Relaxed structures: Ag2MoO4

In Ag2MoO4, every Ag atom was replaced by Li, K or Au. Each began in the structure of Ag2MoO4, and the atoms and the lattice relaxed within its symmetry.

Li2MoO4 (Fd-3m), relaxed in HSE06 (VASP):
{"group": "Fd-3m", "origin": 2, "cell": {"a": 8.433}, "sites": [["Li", "16c", 0, 0, 0], ["Mo", "8b", 0.125, 0.125, 0.625], ["O", "32e", 0.0043, 0.0043, 0.7457]]}

Li2MoO4 (Fd-3m), relaxed in r2SCAN (VASP):
{"group": "Fd-3m", "origin": 2, "cell": {"a": 8.397}, "sites": [["Li", "16c", 0, 0, 0], ["Mo", "8b", 0.125, 0.125, 0.625], ["O", "32e", 0.0029, 0.0029, 0.7471]]}

K2MoO4 (Fd-3m), relaxed in HSE06 (VASP):
{"group": "Fd-3m", "origin": 2, "cell": {"a": 9.992}, "sites": [["K", "16c", 0, 0, 0], ["Mo", "8b", 0.125, 0.125, 0.625], ["O", "32e", 0.023, 0.023, 0.727]]}

K2MoO4 (Fd-3m), relaxed in PBEsol (Quantum ESPRESSO):
{"group": "Fd-3m", "origin": 2, "cell": {"a": 9.877}, "sites": [["K", "16c", 0, 0, 0], ["Mo", "8b", 0.125, 0.125, 0.625], ["O", "32e", 0.0212, 0.0212, 0.7288]]}

Au2MoO4 (Fd-3m), unstable to distortion according to a learned potential, relaxed in PBEsol (Quantum ESPRESSO):
{"group": "Fd-3m", "origin": 2, "cell": {"a": 9.299}, "sites": [["Au", "16c", 0, 0, 0], ["Mo", "8b", 0.125, 0.125, 0.625], ["O", "32e", 0.0142, 0.0142, 0.7358]]}

Au2MoO4 (Fd-3m), unstable to distortion according to a learned potential, relaxed in r2SCAN (VASP):
{"group": "Fd-3m", "origin": 2, "cell": {"a": 9.409}, "sites": [["Au", "16c", 0, 0, 0], ["Mo", "8b", 0.125, 0.125, 0.625], ["O", "32e", 0.0156, 0.0156, 0.7344]]}

K2MoO4 (Fd-3m), held on the lattice of Ag2MoO4, relaxed in HSE06 (VASP):
{"group": "Fd-3m", "origin": 2, "cell": {"a": 9.384}, "sites": [["K", "16c", 0, 0, 0], ["Mo", "8b", 0.125, 0.125, 0.625], ["O", "32e", 0.0177, 0.0177, 0.7323]]}

K2MoO4 (Fd-3m), held on the lattice of Ag2MoO4, relaxed in PBEsol (Quantum ESPRESSO):
{"group": "Fd-3m", "origin": 2, "cell": {"a": 9.205}, "sites": [["K", "16c", 0, 0, 0], ["Mo", "8b", 0.125, 0.125, 0.625], ["O", "32e", 0.0154, 0.0154, 0.7347]]}

K2MoO4 (Fd-3m), held on the lattice of Ag2MoO4, relaxed in r2SCAN (VASP):
{"group": "Fd-3m", "origin": 2, "cell": {"a": 9.299}, "sites": [["K", "16c", 0, 0, 0], ["Mo", "8b", 0.125, 0.125, 0.625], ["O", "32e", 0.0162, 0.0162, 0.7338]]}
